Relaxed structures: WO3

A uniaxial stress strained WO3 along [001]. Positive strain is tensile. The atoms and the rest of the lattice relaxed, so that the only stress is the imposed one.

WO3 (Pm-3m), -2% uniaxial strain along [001], relaxed in PBEsol (VASP):
{"group": "P4/mmm", "cell": {"a": 3.813, "c": 3.732}, "sites": [["O", "1b", 0, 0, 0.5], ["O", "2f", 0, 0.5, 0], ["W", "1a", 0, 0, 0]]}

WO3 (Pm-3m), -1% uniaxial strain along [001], relaxed in PBEsol (VASP):
{"group": "P4/mmm", "cell": {"a": 3.811, "c": 3.77}, "sites": [["O", "1b", 0, 0, 0.5], ["O", "2f", 0, 0.5, 0], ["W", "1a", 0, 0, 0]]}

WO3 (Pm-3m), +1% uniaxial strain along [001], relaxed in PBEsol (VASP):
{"group": "P4/mmm", "cell": {"a": 3.806, "c": 3.846}, "sites": [["O", "1b", 0, 0, 0.5], ["O", "2f", 0, 0.5, 0], ["W", "1a", 0, 0, 0]]}

WO3 (Pm-3m), +2% uniaxial strain along [001], relaxed in PBEsol (VASP):
{"group": "P4/mmm", "cell": {"a": 3.803, "c": 3.884}, "sites": [["O", "1b", 0, 0, 0.5], ["O", "2f", 0, 0.5, 0], ["W", "1a", 0, 0, 0]]}

WO3 (Pm-3m), +2% uniaxial strain along [001], other dimensions held, relaxed in PBEsol (VASP):
{"group": "P4/mmm", "cell": {"a": 3.808, "c": 3.884}, "sites": [["O", "1b", 0, 0, 0.5], ["O", "2f", 0, 0.5, 0], ["W", "1a", 0, 0, 0]]}
